Relaxed structures: AlF3

In AlF3, one Al atom in 16 was replaced by Ga or Ge. All runs used one cell of 64 atoms, in which the atoms and the lattice relaxed.

AlF3 (Pm-3m), relaxed in HSE06:
{"group": "Pm-3m", "cell": {"a": 3.601}, "sites": [["Al", "1a", 0, 0, 0], ["F", "3d", 0, 0, 0.5]]}

AlF3 (Pm-3m), relaxed in r2SCAN+rVV10:
{"group": "Pm-3m", "cell": {"a": 3.588}, "sites": [["Al", "1a", 0, 0, 0], ["F", "3d", 0, 0, 0.5]]}

Ga substituting for Al in AlF3 (Pm-3m), 1 in 16, relaxed in HSE06:
{"group": "Fm-3m", "cell": {"a": 14.448}, "sites": [["Al", "4b", 0, 0, 0.5], ["Al", "8c", 0.25, 0.25, 0.25], ["Al", "24d", 0, 0.25, 0.25], ["Al", "24e", 0, 0, 0.2521], ["F", "24e", 0, 0, 0.129], ["F", "24e", 0, 0, 0.3758], ["F", "48g", 0.125, 0.25, 0.25], ["F", "96j", 0, 0.1251, 0.2509], ["Ga", "4a", 0, 0, 0]]}

Ga substituting for Al in AlF3 (Pm-3m), 1 in 16, relaxed in PBEsol:
{"group": "Fm-3m", "cell": {"a": 14.48}, "sites": [["Al", "4b", 0, 0, 0.5], ["Al", "8c", 0.25, 0.25, 0.25], ["Al", "24d", 0, 0.25, 0.25], ["Al", "24e", 0, 0, 0.2521], ["F", "24e", 0, 0, 0.1289], ["F", "24e", 0, 0, 0.3758], ["F", "48g", 0.125, 0.25, 0.25], ["F", "96j", 0, 0.1251, 0.2509], ["Ga", "4a", 0, 0, 0]]}

Ga substituting for Al in AlF3 (Pm-3m), 1 in 16, relaxed in r2SCAN:
{"group": "Fm-3m", "cell": {"a": 14.426}, "sites": [["Al", "4b", 0, 0, 0.5], ["Al", "8c", 0.25, 0.25, 0.25], ["Al", "24d", 0, 0.25, 0.25], ["Al", "24e", 0, 0, 0.252], ["F", "24e", 0, 0, 0.1288], ["F", "24e", 0, 0, 0.3758], ["F", "48g", 0.125, 0.25, 0.25], ["F", "96j", 0, 0.1251, 0.2509], ["Ga", "4a", 0, 0, 0]]}

Ga substituting for Al in AlF3 (Pm-3m), 1 in 16, relaxed in r2SCAN+rVV10:
{"group": "Fm-3m", "cell": {"a": 14.396}, "sites": [["Al", "4b", 0, 0, 0.5], ["Al", "8c", 0.25, 0.25, 0.25], ["Al", "24d", 0, 0.25, 0.25], ["Al", "24e", 0, 0, 0.252], ["F", "24e", 0, 0, 0.1288], ["F", "24e", 0, 0, 0.3758], ["F", "48g", 0.125, 0.25, 0.25], ["F", "96j", 0, 0.1251, 0.2509], ["Ga", "4a", 0, 0, 0]]}

Ge substituting for Al in AlF3 (Pm-3m), 1 in 16, spin-polarized, relaxed in HSE06:
{"group": "Fm-3m", "cell": {"a": 14.502}, "sites": [["Al", "4b", 0, 0, 0.5], ["Al", "8c", 0.25, 0.25, 0.25], ["Al", "24d", 0, 0.25, 0.25], ["Al", "24e", 0, 0, 0.2545], ["F", "24e", 0, 0, 0.133], ["F", "24e", 0, 0, 0.3767], ["F", "48g", 0.1251, 0.25, 0.25], ["F", "96j", 0, 0.1253, 0.252], ["Ge", "4a", 0, 0, 0]]}

Ge substituting for Al in AlF3 (Pm-3m), 1 in 16, spin-polarized, relaxed in PBEsol:
{"group": "Fm-3m", "cell": {"a": 14.536}, "sites": [["Al", "4b", 0, 0, 0.5], ["Al", "8c", 0.25, 0.25, 0.25], ["Al", "24d", 0, 0.25, 0.25], ["Al", "24e", 0, 0, 0.2545], ["F", "24e", 0, 0, 0.1328], ["F", "24e", 0, 0, 0.3768], ["F", "48g", 0.125, 0.25, 0.25], ["F", "96j", 0, 0.1252, 0.252], ["Ge", "4a", 0, 0, 0]]}

Ge substituting for Al in AlF3 (Pm-3m), 1 in 16, spin-polarized, relaxed in r2SCAN:
{"group": "Fm-3m", "cell": {"a": 14.481}, "sites": [["Al", "4b", 0, 0, 0.5], ["Al", "8c", 0.25, 0.25, 0.25], ["Al", "24d", 0, 0.25, 0.25], ["Al", "24e", 0, 0, 0.2545], ["F", "24e", 0, 0, 0.1329], ["F", "24e", 0, 0, 0.3767], ["F", "48g", 0.125, 0.25, 0.25], ["F", "96j", 0, 0.1252, 0.252], ["Ge", "4a", 0, 0, 0]]}

Ge substituting for Al in AlF3 (Pm-3m), 1 in 16, spin-polarized, relaxed in r2SCAN+rVV10:
{"group": "Fm-3m", "cell": {"a": 14.451}, "sites": [["Al", "4b", 0, 0, 0.5], ["Al", "8c", 0.25, 0.25, 0.25], ["Al", "24d", 0, 0.25, 0.25], ["Al", "24e", 0, 0, 0.2545], ["F", "24e", 0, 0, 0.1329], ["F", "24e", 0, 0, 0.3767], ["F", "48g", 0.125, 0.25, 0.25], ["F", "96j", 0, 0.1252, 0.252], ["Ge", "4a", 0, 0, 0]]}
